Crystal record: TiW2Se6 (R-3)

TiW2Se6 was built from TiSn2Se6 (R-3; itself made from SnSe2 by substitution) by replacing Sn by W.

Method
We optimised the atoms and lattice with plane-wave rev-vdW-DF2 in VASP, keeping the symmetry. For comparison we relaxed it with LDA (GPAW).

Computing times, on virtual CPUs of a shared server
Method | k-points | One run
rev-vdW-DF2 (VASP) | 6×6×6 | not given
LDA (GPAW) | 6×6×6 | 2.3 min on 4 CPUs
r2SCAN (GPAW) | 6×6×6 | 6.5 min on 8 CPUs
HSE06 (VASP) | 3×3×3 | not given
One run is the wall time to compute the 9-atom cell from scratch, at fixed geometry with those k-points, plus any analysis of its bands, orbitals and charges, which differs between methods.

The cell's proportions changed by 24% as it relaxed. A machine-learned potential finds that this structure, once disturbed, distorts and gains at least 45 meV per atom. The density of states is a broadened average over interpolated bands, and can be 20% or more from the value at the Fermi level itself.

Structure
The crystal is trigonal (R-3). Its primitive cell in JSON:
{"lattice_angstrom": [[2.9224, 1.6872, 6.3041], [-2.9224, 1.6872, 6.3041], [0.0, -3.3745, 6.3041]], "species": ["Ti", "Se", "Se", "Se", "Se", "Se", "Se", "W", "W"], "fractional": [[0.0, 0.0, 0.0], [0.5828, 0.243, 0.9125], [0.0875, 0.4172, 0.757], [0.243, 0.9125, 0.5828], [0.757, 0.0875, 0.4172], [0.9125, 0.5828, 0.243], [0.4172, 0.757, 0.0875], [0.6669, 0.6669, 0.6669], [0.3331, 0.3331, 0.3331]]}

Properties
Formation energy (eV/atom): rev-vdW-DF2 gives −0.585, LDA gives −0.625
Volume per atom (Å³): rev-vdW-DF2 gives 20.72, LDA gives 19.39
Density of states at E_F (states/eV per atom): rev-vdW-DF2 gives 0.42, LDA gives 0.41

It has no band gap in rev-vdW-DF2, and the states at the Fermi level are mainly W d and Se p.

Stability
At 0 K, local-orbital LDA in the program SIESTA finds it unstable, with imaginary vibration at the zone centre (down to 50i cm⁻¹).